Relaxed structures: Ti3MoSi4

One point defect at a time was put into Ti3MoSi4: Mo vacancy; Ti-on-Mo antisite; B interstitial. The perfect cell has 32 atoms. Its lattice was held, and the atoms relaxed.

Ti3MoSi4 (Cmc21), relaxed in PBEsol:
{"group": "Cmc2_1", "cell": {"a": 7.302, "b": 9.854, "c": 6.348}, "sites": [["Mo", "4a", 0, 0.3103, 0.6769], ["Si", "4a", 0, 0.0534, 0.5431], ["Si", "4a", 0, 0.4492, 0.0464], ["Si", "8b", 0.2494, 0.3029, 0.9558], ["Ti", "4a", 0, 0.1886, 0.1753], ["Ti", "8b", 0.2477, 0.059, 0.8233]]}

A neutral Mo vacancy in Ti3MoSi4 (Cmc21), 32-atom cell, relaxed in r2SCAN:
31
Lattice="-7.3254 0 0 3.6627 -4.9451 6.3952 3.6627 4.9451 6.3952" pbc="T T T"
Ti -5.475 0.58 1.148
Ti -1.851 0.58 1.148
Si -3.663 0.521 2.929
Si 0 0.509 2.889
Si -1.832 1.939 3.471
Si 1.832 1.939 3.471
Ti -1.812 -0.572 4.33
Ti 1.812 -0.572 4.33
Ti 0 -3.072 5.272
Ti -3.663 1.873 5.277
Mo 0 1.858 5.275
Si -3.663 4.554 6.049
Si -3.663 -0.532 6.103
Si 0 -0.547 6.143
Si 0 4.407 6.119
Si -1.889 -2.018 6.604
Si 1.889 -2.018 6.604
Si -1.867 3.015 6.664
Si 1.867 3.015 6.664
Ti -1.835 0.59 7.526
Ti 1.835 0.59 7.526
Mo 3.663 3.03 8.448
Ti 0 3.066 8.433
Mo 0 -1.846 8.46
Ti 3.663 -1.833 8.501
Si 3.663 0.594 9.312
Si 0 0.507 9.363
Si 1.771 1.953 9.966
Si 5.554 1.953 9.966
Ti 1.869 -0.605 10.695
Ti 5.456 -0.605 10.695

A neutral Mo vacancy in Ti3MoSi4 (Cmc21), 32-atom cell, relaxed in PBEsol:
31
Lattice="-7.3023 0 0 3.6512 -4.9269 6.3477 3.6512 4.9269 6.3477" pbc="T T T"
Ti -5.454 0.572 1.141
Ti -1.849 0.572 1.141
Si -3.651 0.504 2.91
Si 0 0.502 2.862
Si -1.826 1.94 3.445
Si 1.826 1.94 3.445
Ti -1.8 -0.565 4.297
Ti 1.8 -0.565 4.297
Ti 0 -3.059 5.237
Ti -3.651 1.876 5.235
Mo 0 1.854 5.239
Si -3.651 4.586 5.981
Si -3.651 -0.514 6.051
Si 0 -0.543 6.099
Si 0 4.396 6.074
Si -1.898 -2.029 6.542
Si 1.898 -2.029 6.542
Si -1.868 3.002 6.618
Si 1.868 3.002 6.618
Ti -1.83 0.585 7.469
Ti 1.83 0.585 7.469
Mo 0 -1.851 8.387
Ti 3.651 -1.828 8.437
Ti 0 3.044 8.372
Mo 3.651 3.015 8.401
Si 3.651 0.587 9.246
Si 0 0.49 9.287
Si 1.754 1.952 9.917
Si 5.549 1.952 9.917
Ti 1.867 -0.604 10.614
Ti 5.435 -0.604 10.614

A neutral Ti-on-Mo antisite in Ti3MoSi4 (Cmc21), 32-atom cell, relaxed in r2SCAN:
32
Lattice="-7.3254 0 0 3.6627 -4.9451 6.3952 3.6627 4.9451 6.3952" pbc="T T T"
Ti -5.484 0.591 1.121
Ti -1.841 0.591 1.121
Si -3.663 0.527 2.916
Si 0 0.511 2.9
Si -1.83 1.937 3.474
Si 1.83 1.937 3.474
Ti -1.85 -0.592 4.331
Ti 1.85 -0.592 4.331
Mo 0 1.875 5.246
Ti -3.663 -3.072 5.282
Ti 0 -3.073 5.28
Ti -3.663 1.86 5.275
Si -3.663 -0.53 6.131
Si 0 -0.497 6.1
Si -3.663 4.414 6.11
Si 0 4.409 6.117
Si -1.824 -1.94 6.686
Si 1.824 -1.94 6.686
Si -1.832 2.997 6.67
Si 1.832 2.997 6.67
Ti -1.841 0.591 7.526
Ti 1.841 0.591 7.526
Mo 0 -1.869 8.473
Ti 3.663 -1.858 8.484
Ti 0 3.074 8.456
Mo 3.663 3.071 8.462
Si 0 0.511 9.306
Si 3.663 0.54 9.314
Si 1.826 1.947 9.872
Si 5.499 1.947 9.872
Ti 1.839 -0.587 10.718
Ti 5.486 -0.587 10.718

A neutral Ti-on-Mo antisite in Ti3MoSi4 (Cmc21), 32-atom cell, relaxed in PBEsol:
32
Lattice="-7.3023 0 0 3.6512 -4.9269 6.3477 3.6512 4.9269 6.3477" pbc="T T T"
Ti -5.473 0.586 1.113
Ti -1.829 0.586 1.113
Si -3.651 0.514 2.889
Si 0 0.502 2.88
Si -1.825 1.937 3.451
Si 1.825 1.937 3.451
Ti -1.847 -0.587 4.298
Ti 1.847 -0.587 4.298
Ti -3.651 -3.056 5.243
Ti 0 -3.058 5.239
Ti -3.651 1.856 5.236
Mo 0 1.873 5.211
Si 0 -0.491 6.049
Si -3.651 -0.518 6.086
Si -3.651 4.406 6.055
Si 0 4.406 6.074
Si -1.821 -1.942 6.637
Si 1.821 -1.942 6.637
Si -1.826 2.98 6.623
Si 1.826 2.98 6.623
Ti -1.829 0.587 7.468
Ti 1.829 0.587 7.468
Mo 0 -1.867 8.408
Ti 3.651 -1.858 8.423
Ti 0 3.056 8.394
Mo 3.651 3.056 8.4
Si 0 0.501 9.24
Si 3.651 0.53 9.239
Si 1.821 1.947 9.803
Si 5.482 1.947 9.803
Ti 1.838 -0.582 10.637
Ti 5.464 -0.582 10.637

A neutral B interstitial in Ti3MoSi4 (Cmc21), 32-atom cell, relaxed in r2SCAN:
33
Lattice="-7.3254 0 0 3.6627 -4.9451 6.3952 3.6627 4.9451 6.3952" pbc="T T T"
Ti -1.796 0.603 1.142
Ti -5.408 0.637 1.159
Si -3.595 0.537 2.936
Si 0.025 0.481 2.904
Si 1.853 1.905 3.534
Si -1.774 1.884 3.591
Ti 1.899 -0.591 4.282
Ti -1.795 -0.605 4.352
Mo -3.576 -3.087 5.232
Ti 0.01 -3.097 5.253
Ti -3.636 1.86 5.306
Mo 0.057 1.857 5.303
Si -3.635 -0.535 6.073
Si 0.077 -0.517 6.075
Si -3.597 4.442 6.108
Si 0.05 4.407 6.128
Si 1.888 -1.971 6.524
Si -1.783 -1.96 6.623
Si -1.786 2.99 6.695
Si 1.886 3.023 6.699
Ti 1.916 0.573 7.501
Ti -1.788 0.512 7.556
Mo 0.323 -1.853 8.441
Mo 3.716 3.064 8.448
Ti 3.511 -1.869 8.467
Ti 0.043 3.084 8.47
B -1.753 -1.614 8.564
Si 0.093 0.529 9.306
Si 3.697 0.558 9.319
Si 1.885 1.957 9.843
Si 5.551 1.922 9.868
Ti 1.913 -0.598 10.724
Ti 5.528 -0.624 10.683

A neutral B interstitial in Ti3MoSi4 (Cmc21), 32-atom cell, relaxed in PBEsol:
33
Lattice="-7.3023 0 0 3.6512 -4.9269 6.3477 3.6512 4.9269 6.3477" pbc="T T T"
Ti -5.394 0.621 1.14
Ti -1.786 0.598 1.134
Si -3.582 0.523 2.909
Si 0.028 0.476 2.879
Si 1.853 1.911 3.482
Si -1.769 1.885 3.586
Ti 1.893 -0.587 4.247
Ti -1.787 -0.602 4.321
Mo -3.53 -3.072 5.194
Ti -0.022 -3.083 5.213
Ti -3.656 1.856 5.267
Mo 0.092 1.852 5.265
Si -3.624 -0.525 6.027
Si 0.079 -0.514 6.025
Si -3.586 4.428 6.062
Si 0.051 4.399 6.083
Si 1.883 -1.99 6.463
Si -1.776 -1.951 6.592
Si -1.777 2.96 6.617
Si 1.879 3.004 6.681
Ti 1.906 0.56 7.443
Ti -1.783 0.526 7.489
Mo 0.313 -1.862 8.378
Ti 3.495 -1.876 8.4
Mo 3.737 3.046 8.387
Ti 0.012 3.063 8.408
B -1.754 -1.529 8.521
Si 0.089 0.515 9.233
Si 3.689 0.538 9.247
Si 1.88 1.963 9.745
Si 5.532 1.915 9.829
Ti 1.905 -0.591 10.639
Ti 5.511 -0.617 10.618
